Triclinic Bi2SnSe5 from first principles

Bi2SnSe5 was derived from Sb2SnSe5 (P1) by replacing Sb by Bi.

Method
rVV10: plane-wave DFT (our DFT code), gave the structure
HSE06+D3(BJ): hybrid DFT (VASP), at the rVV10 geometry
r2SCAN+D3(BJ): meta-GGA DFT (our DFT code), relaxed for itself

Computing times, on virtual CPUs of a shared AMD EPYC server
Method | k-points | One run
rVV10 (our DFT code) | 4×5×4 | 75 s on 1 CPU
r2SCAN+D3(BJ) (our DFT code) | 4×5×4 | 72 s on 1 CPU
TM (VASP) | 4×5×4 | not given
B3PW91 (VASP) | 2×3×2 | not given
HSE06+D3(BJ) (VASP) | 2×3×2 | not given
One run is the wall time to compute the 8-atom cell from scratch, at fixed geometry with those k-points, plus any analysis of its bands, orbitals and charges, which differs between methods.

Spin-orbit coupling is left out of the properties listed below, though the crystal holds Bi. The geometry comes from the rVV10 functional, which tends to make lattice constants too large, by up to about 3%.

Properties
Property | rVV10 | HSE06+D3(BJ) | r2SCAN+D3(BJ)
Band gap (eV) | 0.76 | 1.54 | 1.41
Formation energy (eV/atom) | −0.185 | n/a | −0.276
Volume per atom (Å³) | 33.35 | n/a | 33.35
Mean static permittivity | n/a | n/a | 14.9
Bulk modulus (GPa) | 17 | n/a | 14
Harmonic-mean electron mass (m_e) | 0.495 | n/a | 0.632

In rVV10 the gap is indirect; the valence edge is mainly Se p; the conduction edge is mainly Se p and Bi p. The hybrid B3PW91 in the program VASP disagrees on the band gap, giving 1.94 eV. The machine-learned potential PET-OMAD-S+D3(BJ) has no result, as it relaxes the crystal to another structure.

Stability
At 0 K, rVV10 finds no imaginary vibration at the zone centre.

Structure
The crystal is triclinic (P1). Its primitive cell in extended XYZ format, in Å:
8
Lattice="7.1534 -0.2863 0.0017 -2.4157 5.9355 -0.2 0.2102 -3.6807 6.5128" pbc="T T T"
Se 2.281 -1.102 4.673
Se 2.104 0.283 1.366
Se 3.42 4.054 1.649
Se 5.903 -1.97 5.946
Se 5.496 0.79 4.022
Sn 4.602 5.505 -0.178
Bi -1.19 3.379 2.308
Bi 1.121 2.531 5.174

Sn has 4 Se at 2.59 to 2.65 Å.